Crystal record: Cu2Ag (P63/mmc)

Cu2Ag was derived from Cu2In (P63/mmc) by replacing In by Ag.

How was it computed?
VASP relaxed the cell in r2SCAN, with PBE PAW potentials (Cu, Ag), a 500 eV cutoff, Gaussian smearing of 0.1 eV. A copy was also relaxed with PBEsol (VASP) and the machine-learned potential PET-OMAD-S.

Computing times, on virtual CPUs of a shared Intel Xeon server
Method | k-points | One run
r2SCAN (VASP) | 9×9×7 | not given
r2SCAN (GPAW) | 9×9×7 | 1.7 min on 6 CPUs
PBEsol (VASP) | 9×9×7 | not given
LAK (VASP) | 9×9×7 | not given
MS-PBEl (VASP) | 9×9×7 | not given
HSE06 (VASP) | 8×8×6 | not given
PET-OMAD-S | n/a | under 1 s on 1 CPU
One run is the wall time to compute the 6-atom cell from scratch, at fixed geometry with those k-points, plus any analysis of its bands, orbitals and charges, which differs between methods. HSE06 (VASP) takes its exact exchange from every second k-point along each axis.

A machine-learned potential finds that this structure, once disturbed, distorts and gains at least 80 meV per atom. The density of states is a broadened average over interpolated bands, and can be 20% or more from the value at the Fermi level itself.

Where are the atoms?
data_Cu2Ag
_symmetry_space_group_name_H-M 'P63/mmc'
_symmetry_Int_Tables_number 194
_cell_length_a 4.323
_cell_length_b 4.323
_cell_length_c 5.103
_cell_angle_alpha 90
_cell_angle_beta 90
_cell_angle_gamma 120
loop_
_atom_site_label
_atom_site_fract_x
_atom_site_fract_y
_atom_site_fract_z
Cu1 0 0 0
Cu2 0.3333 0.6667 0.25
Ag1 0.6667 0.3333 0.25

What is known of its stability?
At 0 K, PET-OMAD-S finds it unstable against strain. In r2SCAN it is unstable against its elements.

What does the calculation predict?
Method | Formation energy (eV/atom) | Volume per atom (Å³) | Density of states at E_F (states/eV per atom)
r2SCAN | 0.197 | 13.77 | 0.25
PBEsol | 0.184 | 13.47 | 0.26
PET-OMAD-S | 0.189 | 13.44 | n/a

It has no band gap in r2SCAN. It has none in HSE06 either.